Relaxed structures: Y3Fe2Ge7

One point defect at a time was put into Y3Fe2Ge7: Fe vacancy; Ge vacancy (site 2 of 4); Fe interstitial. The perfect cell has 24 atoms. Its lattice was held, and the atoms relaxed.

Y3Fe2Ge7 (P2/m), relaxed in r2SCAN:
{"group": "P2/m", "cell": {"a": 4.181, "b": 4.207, "c": 12.65, "beta": 99.51}, "sites": [["Fe", "2m", 0.1267, 0, 0.254], ["Ge", "1e", 0.5, 0.5, 0], ["Ge", "2m", 0.2188, 0, 0.4375], ["Ge", "2m", 0.4105, 0, 0.8205], ["Ge", "2n", 0.0899, 0.5, 0.1803], ["Y", "1a", 0, 0, 0], ["Y", "2n", 0.3152, 0.5, 0.6303]]}

Y3Fe2Ge7 (P2/m), relaxed in PBEsol:
{"group": "P2/m", "cell": {"a": 4.159, "b": 4.167, "c": 12.544, "beta": 99.54}, "sites": [["Fe", "2m", 0.1271, 0, 0.2539], ["Ge", "1e", 0.5, 0.5, 0], ["Ge", "2m", 0.2188, 0, 0.4378], ["Ge", "2m", 0.4108, 0, 0.8219], ["Ge", "2n", 0.0893, 0.5, 0.1783], ["Y", "1a", 0, 0, 0], ["Y", "2n", 0.3156, 0.5, 0.6311]]}

A neutral Fe vacancy in Y3Fe2Ge7 (P2/m), 24-atom cell, relaxed in r2SCAN:
23
Lattice="-4.1813 0 -4.2068 4.1813 0 -4.2068 -2.0906 -12.4764 0" pbc="T T T"
Y 0.001 -7.832 -6.312
Y -2.098 -4.615 -6.327
Ge -0.01 -2.258 -6.307
Ge -2.085 -0.252 -6.314
Ge -2.09 -10.109 -6.134
Y 2.101 -12.389 -4.207
Ge -3.977 -10.056 -4.207
Ge -0.196 -10.056 -4.207
Fe 2.098 -9.32 -4.207
Ge -2.092 -7.145 -4.207
Ge 2.09 -7.001 -4.207
Ge -4.163 -5.457 -4.207
Ge -0.025 -5.472 -4.207
Fe -4.188 -3.161 -4.207
Fe 0.007 -3.187 -4.207
Ge -2.087 -2.283 -4.207
Ge 2.086 -2.251 -4.207
Y 0 -0.021 -4.207
Ge -2.09 -10.109 -2.28
Y 0.001 -7.832 -2.102
Y -2.098 -4.615 -2.087
Ge -0.01 -2.258 -2.107
Ge -2.085 -0.252 -2.1

A neutral Fe vacancy in Y3Fe2Ge7 (P2/m), 24-atom cell, relaxed in PBEsol:
23
Lattice="-4.1589 0 -4.1669 4.1589 0 -4.1669 -2.0795 -12.3703 0" pbc="T T T"
Y 0.001 -7.769 -6.252
Y -2.085 -4.577 -6.27
Ge -2.075 -0.168 -6.254
Ge -0.006 -2.22 -6.248
Ge -2.08 -10.027 -6.094
Y 2.088 -12.297 -4.167
Ge -3.985 -10.005 -4.167
Ge -0.168 -10.004 -4.167
Fe 2.084 -9.243 -4.167
Ge -2.079 -7.173 -4.167
Ge 2.078 -6.944 -4.167
Ge -4.129 -5.435 -4.167
Ge -0.035 -5.443 -4.167
Fe 0.004 -3.162 -4.167
Fe -4.162 -3.147 -4.167
Ge -2.077 -2.234 -4.167
Ge 2.078 -2.215 -4.167
Y -0.001 -0.018 -4.167
Ge -2.08 -10.027 -2.24
Y 0.001 -7.769 -2.082
Y -2.085 -4.577 -2.064
Ge -0.006 -2.22 -2.085
Ge -2.075 -0.168 -2.08

A neutral Ge vacancy (site 2 of 4) in Y3Fe2Ge7 (P2/m), 24-atom cell, spin-polarized, relaxed in r2SCAN:
23
Lattice="-4.1813 0 -4.2068 4.1813 0 -4.2068 -2.0906 -12.4764 0" pbc="T T T"
Y -2.092 -4.619 -6.355
Ge -2.087 -10.202 -6.291
Y 0.003 -7.842 -6.313
Ge 0 -2.237 -6.31
Ge -2.093 -0.035 -6.305
Y 2.084 -12.453 -4.207
Ge -4.165 -10.203 -4.207
Ge -0.014 -10.197 -4.207
Fe 2.091 -9.261 -4.207
Fe -2.09 -9.175 -4.207
Ge 2.093 -6.927 -4.207
Ge -4.063 -5.583 -4.207
Ge -0.118 -5.583 -4.207
Fe -4.187 -3.228 -4.207
Fe 0.001 -3.233 -4.207
Ge -2.092 -2.243 -4.207
Ge 2.089 -2.242 -4.207
Y 0.002 -0.027 -4.207
Ge -2.087 -10.202 -2.123
Y 0.003 -7.842 -2.101
Y -2.092 -4.619 -2.058
Ge 0 -2.237 -2.103
Ge -2.093 -0.035 -2.109

A neutral Ge vacancy (site 2 of 4) in Y3Fe2Ge7 (P2/m), 24-atom cell, spin-polarized, relaxed in PBEsol:
23
Lattice="-4.1589 0 -4.1669 4.1589 0 -4.1669 -2.0795 -12.3703 0" pbc="T T T"
Y -2.08 -4.568 -6.291
Ge -2.077 -0.019 -6.255
Ge -2.082 -10.126 -6.244
Y -0.001 -7.797 -6.249
Ge -0.001 -2.22 -6.246
Y -6.231 -12.354 -4.167
Ge -4.149 -10.136 -4.167
Ge -0.01 -10.138 -4.167
Fe 2.078 -9.205 -4.167
Fe -2.077 -9.144 -4.167
Ge 2.08 -6.907 -4.167
Ge -4.087 -5.488 -4.167
Ge -0.076 -5.499 -4.167
Fe -4.156 -3.17 -4.167
Fe -0.002 -3.186 -4.167
Ge -2.075 -2.213 -4.167
Ge 2.077 -2.208 -4.167
Y -0.002 -0.011 -4.167
Ge -2.082 -10.126 -2.09
Y -0.001 -7.797 -2.085
Ge -0.001 -2.22 -2.087
Ge -2.077 -0.019 -2.079
Y -2.08 -4.568 -2.043

A neutral Fe interstitial in Y3Fe2Ge7 (P2/m), 24-atom cell, spin-polarized, relaxed in r2SCAN:
25
Lattice="-4.1813 0 -4.2068 4.1813 0 -4.2068 -2.0906 -12.4764 0" pbc="T T T"
Y -0.002 -0.011 -8.399
Ge -0.001 -12.447 -6.31
Ge -2.085 -10.299 -6.31
Y -0.342 -7.824 -6.31
Y -2.09 -4.557 -6.31
Ge -0.007 -2.202 -6.31
Fe 2.09 -9.268 -4.257
Ge 2.091 -6.873 -4.27
Ge -4.182 -10.241 -4.203
Ge -0.001 -10.241 -4.211
Fe -2.091 -9.268 -4.156
Ge -4.18 -5.399 -4.207
Ge 0.001 -5.399 -4.206
Fe -4.18 -3.129 -4.207
Fe 0.001 -3.129 -4.206
Ge -2.09 -2.219 -4.208
Ge 2.092 -2.219 -4.206
Y -0.002 -0.011 -4.222
Ge -2.09 -6.873 -4.144
Ge -2.098 -10.424 -2.103
Fe -2.091 -8.019 -2.103
Y 0.343 -7.825 -2.103
Y -2.089 -4.595 -2.103
Ge 0.011 -2.19 -2.103
Ge 2.087 -0.012 -2.103

A neutral Fe interstitial in Y3Fe2Ge7 (P2/m), 24-atom cell, spin-polarized, relaxed in PBEsol:
25
Lattice="-4.1589 0 -4.1669 4.1589 0 -4.1669 -2.0795 -12.3703 0" pbc="T T T"
Y -2.078 -12.368 -8.316
Ge -2.083 -10.217 -6.25
Y -0.322 -7.755 -6.25
Y -2.08 -4.525 -6.25
Ge 0.005 -2.172 -6.25
Y -2.078 -12.368 -4.185
Ge -4.157 -10.178 -4.168
Ge 0.002 -10.178 -4.165
Fe 2.081 -9.185 -4.203
Ge 2.079 -6.831 -4.234
Ge -4.159 -5.342 -4.169
Ge 0 -5.342 -4.165
Fe -4.159 -3.094 -4.166
Fe 0 -3.094 -4.168
Ge -2.08 -2.175 -4.171
Ge 2.079 -2.175 -4.163
Fe -2.078 -9.185 -4.131
Ge -2.08 -6.831 -4.1
Ge -4.157 -12.367 -2.083
Ge 0.002 -12.363 -2.083
Ge -2.075 -10.341 -2.083
Fe -2.083 -7.983 -2.083
Y 0.317 -7.753 -2.083
Y -2.081 -4.566 -2.083
Ge -0.008 -2.168 -2.083
